Relaxed structures: TaNbCr4

In TaNbCr4, every Cr atom was replaced by V, Mn, Mo or W. Each began in the structure of TaNbCr4, and the atoms and the lattice relaxed within its symmetry.

TaNbV4 (F-43m), held on the lattice of TaNbCr4, relaxed in PBEsol (VASP):
{"group": "F-43m", "cell": {"a": 6.859}, "sites": [["Nb", "4d", 0.25, 0.25, 0.75], ["Ta", "4a", 0, 0, 0], ["V", "16e", 0.125, 0.125, 0.375]]}
